Crystal record: Na5HBr3F (Cm)

This crystal was built from Cs5HF4 (C2/m) by replacing 75% of the F by Br in an ordered pattern, then replacing Cs by Na.

Structure relaxed by r2SCAN in a DFT program. Relaxed separately: the hybrid HSE06, PBEsol and the machine-learned potential SevenNet-l3i5.

Computing times, on virtual CPUs of a shared AMD EPYC server
Method | k-points | One run
r2SCAN | 7×7×7 | 3 min on 2 CPUs
PBEsol | 7×7×7 | 92 s on 1 CPU
RS-DDH | 4×4×4 | 87 s on 2 CPUs
HSE06 | 4×4×4 | 77 s on 2 CPUs
SevenNet-l3i5 | n/a | under 1 s on 1 CPU
One run is the wall time to compute the 10-atom cell from scratch, at fixed geometry with those k-points, plus any analysis of its bands, orbitals and charges, which differs between methods. One run of RS-DDH leaves out the run for its permittivity. Semilocal runs correct the energies, forces and stresses of HSE06 for a coarse k-mesh, and a single run's time leaves them out.

The formation energy's elemental references include the Br2 molecule. The HSE06 k-mesh is coarse, which can put its gap about 0.05 eV off.

Band gap (eV): r2SCAN gives 4.31, HSE06 gives 4.81, PBEsol gives 3.61
Formation energy (eV/atom): r2SCAN gives −1.698, HSE06 gives −1.577, PBEsol gives −1.514, SevenNet-l3i5 gives −1.499
Volume per atom (Å³): r2SCAN gives 21.49, HSE06 gives 21.95, PBEsol gives 21.34, SevenNet-l3i5 gives 22.71
Mean static permittivity: r2SCAN gives 11.7, PBEsol gives 11.6
Bulk modulus (GPa): PBEsol gives 22
Harmonic-mean electron mass (m_e): r2SCAN gives 0.756, HSE06 gives 0.735, PBEsol gives 0.758

In r2SCAN the gap is indirect; the valence edge is mainly H s. The hybrid RS-DDH in a DFT program disagrees on the band gap, giving 6.51 eV.

At 0 K, r2SCAN finds no imaginary vibration at the zone centre, though HSE06 finds a vibration that is very soft or unstable.

The crystal is monoclinic, Cm (No. 8), with a = 13.069 Å, b = 3.853 Å, c = 9.653 Å, β = 117.8°. Its sites are H 2a (0.9780, 0, 0.449); Br 2a (0.7993, 0, 0.698), 2a (0.1965, 0, 0.298), 2a (0.5988, 0, 0.903); F 2a (0.3986, 0, 0.103); Na 2a (0.9845, 0, 0.020), 2a (0.8221, 0, 0.202), 2a (0.2378, 0, 0.859), 2a (0.5708, 0, 0.388), 2a (0.4138, 0, 0.579).